Relaxed structures: ReMoO6

Biaxial strain was applied to ReMoO6 in the (001) plane. Positive strain is tensile. The atoms and the rest of the lattice relaxed, so that the only stress is the imposed one.

ReMoO6 (P4/mmm), -2% biaxial strain in the (001) plane, relaxed in PBEsol (VASP):
{"group": "P4/mmm", "cell": {"a": 3.7, "c": 7.588}, "sites": [["Mo", "1b", 0, 0, 0.5], ["O", "2e", 0, 0.5, 0.5], ["O", "2f", 0, 0.5, 0], ["O", "2g", 0, 0, 0.2465], ["Re", "1a", 0, 0, 0]]}

ReMoO6 (P4/mmm), -1% biaxial strain in the (001) plane, relaxed in PBEsol (VASP):
{"group": "P4/mmm", "cell": {"a": 3.738, "c": 7.575}, "sites": [["Mo", "1b", 0, 0, 0.5], ["O", "2e", 0, 0.5, 0.5], ["O", "2f", 0, 0.5, 0], ["O", "2g", 0, 0, 0.2465], ["Re", "1a", 0, 0, 0]]}

ReMoO6 (P4/mmm), +1% biaxial strain in the (001) plane, relaxed in PBEsol (VASP):
{"group": "P4/mmm", "cell": {"a": 3.814, "c": 7.55}, "sites": [["Mo", "1b", 0, 0, 0.5], ["O", "2e", 0, 0.5, 0.5], ["O", "2f", 0, 0.5, 0], ["O", "2g", 0, 0, 0.2466], ["Re", "1a", 0, 0, 0]]}

ReMoO6 (P4/mmm), +2% biaxial strain in the (001) plane, relaxed in PBEsol (VASP):
{"group": "P4/mmm", "cell": {"a": 3.851, "c": 7.539}, "sites": [["Mo", "1b", 0, 0, 0.5], ["O", "2e", 0, 0.5, 0.5], ["O", "2f", 0, 0.5, 0], ["O", "2g", 0, 0, 0.2466], ["Re", "1a", 0, 0, 0]]}

ReMoO6 (P4/mmm), +2% biaxial strain in the (001) plane, other dimensions held, relaxed in PBEsol (VASP):
{"group": "P4/mmm", "cell": {"a": 3.851, "c": 7.562}, "sites": [["Mo", "1b", 0, 0, 0.5], ["O", "2e", 0, 0.5, 0.5], ["O", "2f", 0, 0.5, 0], ["O", "2g", 0, 0, 0.2464], ["Re", "1a", 0, 0, 0]]}
